Relaxed structures: Cd2Hg2SeTe3

In Cd2Hg2SeTe3, every Hg atom was replaced by Mg or Zn. Each began in the structure of Cd2Hg2SeTe3, and the atoms and the lattice relaxed within its symmetry.

Cd2Hg2SeTe3 (Pmm2), relaxed in r2SCAN (our DFT code):
{"group": "Pmm2", "cell": {"a": 4.58, "b": 9.158, "c": 6.433}, "sites": [["Cd", "1a", 0, 0, 0.9719], ["Cd", "1b", 0, 0.5, 0.0108], ["Hg", "2h", 0.5, 0.241, 0.5074], ["Se", "1c", 0.5, 0, 0.7522], ["Te", "1d", 0.5, 0.5, 0.7527], ["Te", "2g", 0, 0.2417, 0.2487]]}

Cd2Hg2SeTe3 (Pmm2), relaxed in PBEsol (our DFT code):
{"group": "Pmm2", "cell": {"a": 4.53, "b": 9.075, "c": 6.382}, "sites": [["Cd", "1a", 0, 0, 0.9727], ["Cd", "1b", 0, 0.5, 0.0108], ["Hg", "2h", 0.5, 0.2409, 0.508], ["Se", "1c", 0.5, 0, 0.7516], ["Te", "1d", 0.5, 0.5, 0.7522], ["Te", "2g", 0, 0.2419, 0.2484]]}

Cd2Hg2SeTe3 (Pmm2), relaxed in LDA (CP2K):
{"group": "Pmm2", "cell": {"a": 4.503, "b": 9.018, "c": 6.341}, "sites": [["Cd", "1a", 0, 0, 0.9729], ["Cd", "1b", 0, 0.5, 0.0101], ["Hg", "2h", 0.5, 0.2397, 0.5086], ["Se", "1c", 0.5, 0, 0.7518], ["Te", "1d", 0.5, 0.5, 0.7511], ["Te", "2g", 0, 0.2419, 0.2484]]}

Cd2Mg2SeTe3 (Pmm2), relaxed in r2SCAN (our DFT code):
{"group": "Pmm2", "cell": {"a": 4.535, "b": 9.077, "c": 6.343}, "sites": [["Cd", "1a", 0, 0, 0.9761], ["Cd", "1b", 0, 0.5, 0.0068], ["Mg", "2h", 0.5, 0.2349, 0.5113], ["Se", "1c", 0.5, 0, 0.7425], ["Te", "1d", 0.5, 0.5, 0.7403], ["Te", "2g", 0, 0.2424, 0.2558]]}

Cd2Mg2SeTe3 (Pmm2), relaxed in PBEsol (our DFT code):
{"group": "Pmm2", "cell": {"a": 4.5, "b": 9.028, "c": 6.295}, "sites": [["Cd", "1a", 0, 0, 0.9769], ["Cd", "1b", 0, 0.5, 0.0062], ["Mg", "2h", 0.5, 0.2347, 0.5115], ["Se", "1c", 0.5, 0, 0.7455], ["Te", "1d", 0.5, 0.5, 0.7414], ["Te", "2g", 0, 0.2428, 0.2535]]}

Cd2Zn2SeTe3 (Pmm2), relaxed in r2SCAN (our DFT code):
{"group": "Pmm2", "cell": {"a": 4.402, "b": 8.759, "c": 6.26}, "sites": [["Cd", "1a", 0, 0, 0.9729], ["Cd", "1b", 0, 0.5, 0.0087], ["Se", "1c", 0.5, 0, 0.7291], ["Te", "1d", 0.5, 0.5, 0.7299], ["Te", "2g", 0, 0.2413, 0.2716], ["Zn", "2h", 0.5, 0.237, 0.5082]]}

Cd2Zn2SeTe3 (Pmm2), relaxed in PBEsol (our DFT code):
{"group": "Pmm2", "cell": {"a": 4.366, "b": 8.689, "c": 6.198}, "sites": [["Cd", "1a", 0, 0, 0.9733], ["Cd", "1b", 0, 0.5, 0.0085], ["Se", "1c", 0.5, 0, 0.7297], ["Te", "1d", 0.5, 0.5, 0.7299], ["Te", "2g", 0, 0.2414, 0.2711], ["Zn", "2h", 0.5, 0.2372, 0.5082]]}

Cd2Zn2SeTe3 (Pmm2), relaxed in LDA (CP2K):
{"group": "Pmm2", "cell": {"a": 4.335, "b": 8.63, "c": 6.158}, "sites": [["Cd", "1a", 0, 0, 0.973], ["Cd", "1b", 0, 0.5, 0.0086], ["Se", "1c", 0.5, 0, 0.7291], ["Te", "1d", 0.5, 0.5, 0.7292], ["Te", "2g", 0, 0.2413, 0.2717], ["Zn", "2h", 0.5, 0.237, 0.5083]]}
